Crystal record: TeSO6 (P4/mbm)

This crystal was built from WMoO6 (P4212; itself made from WO3 by substitution) by replacing W by Te, then replacing Mo by S.

Structure relaxed by PBEsol in the program VASP. Relaxed separately: the machine-learned potential PET-OMat-S.

Computing times, on virtual CPUs of a shared server
Method | k-points | One run
PBEsol (VASP) | 6×6×4 | 3.7 min on 1 CPU
PET-OMat-S | n/a | under 1 s on 1 CPU
One run is the wall time to compute the 16-atom cell from scratch, at fixed geometry with those k-points, plus any analysis of its bands, orbitals and charges, which differs between methods.

A machine-learned potential finds that this structure, once disturbed, distorts and gains at least 553 meV per atom. The density of states is a broadened average over interpolated bands, and can be 20% or more from the value at the Fermi level itself. The orbitals' densities at the program's own Fermi level add up to more than the PBEsol density of states. Two such values in three are over 10% too low, and some by half. The formation energy's elemental references include the S8 molecule.

The crystal is tetragonal (P4/mbm). Its primitive cell in POSCAR format:
TeSO6
1.0
5.0121 0 0
0 5.0121 0
0 0 7.0548
O S Te
12 2 2
Direct
0.3127 0.3127 0.5
0.8338 0.8338 0
0.3338 0.6662 0
0.1662 0.1662 0
0.8127 0.1873 0.5
0.6873 0.6873 0.5
0.1873 0.8127 0.5
0.6662 0.3338 0
0 0.5 0.7286
0.5 0 0.2714
0 0.5 0.2714
0.5 0 0.7286
0 0.5 0.5
0.5 0 0.5
0 0.5 0
0.5 0 0

Method | Formation energy (eV/atom) | Volume per atom (Å³) | Density of states within 0.4 eV of E_F (states/eV per atom)
PBEsol | −0.412 | 11.08 | 0.23
PET-OMat-S | n/a | 11.53 | n/a

It has no band gap in PBEsol, and the states at the Fermi level are mainly O p.

At 0 K, PET-OMat-S finds it unstable, with imaginary vibration at the zone centre (down to 569i cm⁻¹).